Relaxed structures: FeNiB2

A uniaxial stress strained FeNiB2 along [100]. Positive strain is tensile. Indices refer to the conventional cell of the ordered crystal (Pmn21). The atoms and the rest of the lattice relaxed, so that the only stress is the imposed one.

FeNiB2 (Pmn21), -1.5% uniaxial strain along [100], relaxed in PBE (VASP):
{"group": "Pmn2_1", "cell": {"a": 3.026, "b": 5.259, "c": 3.97}, "sites": [["B", "2a", 0, 0.2277, 0.6218], ["B", "2a", 0, 0.7048, 0.8812], ["Fe", "2a", 0, 0.5714, 0.3747], ["Ni", "2a", 0, 0.0725, 0.1223]]}

FeNiB2 (Pmn21), -0.75% uniaxial strain along [100], relaxed in PBE (VASP):
{"group": "Pmn2_1", "cell": {"a": 3.049, "b": 5.229, "c": 3.967}, "sites": [["B", "2a", 0, 0.2278, 0.6224], ["B", "2a", 0, 0.7045, 0.8812], ["Fe", "2a", 0, 0.571, 0.3737], ["Ni", "2a", 0, 0.0732, 0.1226]]}

FeNiB2 (Pmn21), +0.75% uniaxial strain along [100], relaxed in PBE (VASP):
{"group": "Pmn2_1", "cell": {"a": 3.095, "b": 5.177, "c": 3.959}, "sites": [["B", "2a", 0, 0.228, 0.6237], ["B", "2a", 0, 0.7039, 0.881], ["Fe", "2a", 0, 0.5706, 0.372], ["Ni", "2a", 0, 0.0743, 0.1233]]}

FeNiB2 (Pmn21), +1.5% uniaxial strain along [100], relaxed in PBE (VASP):
{"group": "Pmn2_1", "cell": {"a": 3.118, "b": 5.155, "c": 3.954}, "sites": [["B", "2a", 0, 0.2281, 0.6243], ["B", "2a", 0, 0.7037, 0.8807], ["Fe", "2a", 0, 0.5706, 0.3713], ["Ni", "2a", 0, 0.0748, 0.1237]]}

FeNiB2 (Pmn21), +1.5% uniaxial strain along [100], other dimensions held, relaxed in PBE (VASP):
{"group": "Pmn2_1", "cell": {"a": 3.118, "b": 5.201, "c": 3.964}, "sites": [["B", "2a", 0, 0.2286, 0.6236], ["B", "2a", 0, 0.7037, 0.8814], ["Fe", "2a", 0, 0.5702, 0.372], ["Ni", "2a", 0, 0.0743, 0.123]]}
